BaMgZn2Ga2 (P-3m1)

The starting structure is a calculated one from the Alexandria database (agm004744884).

Method
The geometry is from r2SCAN (our DFT code, 500 eV cutoff) under symmetry constraints. Values from PBEsol (our DFT code) and the machine-learned potential SevenNet-0 follow a separate relaxation.

Computing times, on virtual CPUs of a shared AMD EPYC server
Method | k-points | One run
r2SCAN (our DFT code) | 10×10×5 | 61 s on 1 CPU
r2SCAN (VASP) | 10×10×5 | not given
PBEsol (our DFT code) | 10×10×5 | 28 s on 1 CPU
MS-PBEl (VASP) | 10×10×5 | not given
r2SCAN+SOC (our DFT code) | 10×10×5 | 1.8 min on 1 CPU
HSE06 (our DFT code) | 10×10×5 | 71 s on 8 CPUs
HSE12s (our DFT code) | 10×10×5 | 77 s on 8 CPUs
SevenNet-0 | n/a | under 1 s on 1 CPU
One run is the wall time to compute the 6-atom cell from scratch, at fixed geometry with those k-points, plus any analysis of its bands, orbitals and charges, which differs between methods.

The density of states is a broadened average over interpolated bands, and can be 20% or more from the value at the Fermi level itself.

Properties
Property | r2SCAN | PBEsol | SevenNet-0
Formation energy (eV/atom) | −0.343 | −0.312 | −0.326
Volume per atom (Å³) | 22.11 | 21.52 | 23.11
Bulk modulus (GPa) | n/a | 52 | 40
Density of states at E_F (states/eV per atom) | 0.42 | 0.43 | n/a
Shear modulus (GPa) | n/a | 33 | 12
Debye temperature from elasticity (K) | n/a | 291 | 181
Highest phonon at Γ (cm⁻¹) | n/a | 212 | 148

It has no band gap in r2SCAN. It has none in HSE06 or HSE12s either.

Stability
At 0 K, PBEsol finds no imaginary vibration at the zone centre.

Structure
The crystal is trigonal (P-3m1). Its primitive cell in POSCAR format:
BaMgZn2Ga2
1.0
4.4013 0 0
-2.2006 3.8116 0
0 0 7.9083
Mg Zn Ga Ba
1 2 2 1
Direct
0 0 0.5
0.3333 0.6667 0.3227
0.6667 0.3333 0.6773
0.3333 0.6667 0.6976
0.6667 0.3333 0.3024
0 0 0